Relaxed structures: BaO

In BaO, a fraction x of the Ba atoms was replaced by Cd. Every composition used one cell of 8 atoms with 4 of these sites, and the atoms and the lattice relaxed.

BaO (Fm-3m), relaxed in PBE (VASP):
{"group": "Fm-3m", "cell": {"a": 5.615}, "sites": [["Ba", "4a", 0, 0, 0], ["O", "4b", 0, 0, 0.5]]}

BaCdO2 (P4/mmm), relaxed in PBE (VASP):
{"group": "P4/mmm", "cell": {"a": 3.743, "c": 5.239}, "sites": [["Ba", "1d", 0.5, 0.5, 0.5], ["Cd", "1a", 0, 0, 0], ["O", "1b", 0, 0, 0.5], ["O", "1c", 0.5, 0.5, 0]]}

BaCd3O4 (Pm-3m), unstable to distortion according to a learned potential, relaxed in PBE (VASP):
{"group": "Pm-3m", "cell": {"a": 5.048}, "sites": [["Ba", "1b", 0.5, 0.5, 0.5], ["Cd", "3d", 0, 0, 0.5], ["O", "1a", 0, 0, 0], ["O", "3c", 0, 0.5, 0.5]]}
